Relaxed structures: TiTaNi2Si4

In TiTaNi2Si4, every Ni atom was replaced by Ru or Pt. Each began in the structure of TiTaNi2Si4, and the atoms and the lattice relaxed within its symmetry.

TiTaRu2Si4 (P2/m), held on the lattice of TiTaNi2Si4, relaxed in PBE:
{"group": "P2/m", "cell": {"a": 4.505, "b": 3.458, "c": 7.059, "beta": 90.24}, "sites": [["Ru", "1b", 0, 0.5, 0], ["Ru", "1f", 0, 0.5, 0.5], ["Si", "2m", 0.069, 0, 0.2503], ["Si", "2n", 0.3892, 0.5, 0.7451], ["Ta", "1d", 0.5, 0, 0], ["Ti", "1g", 0.5, 0, 0.5]]}
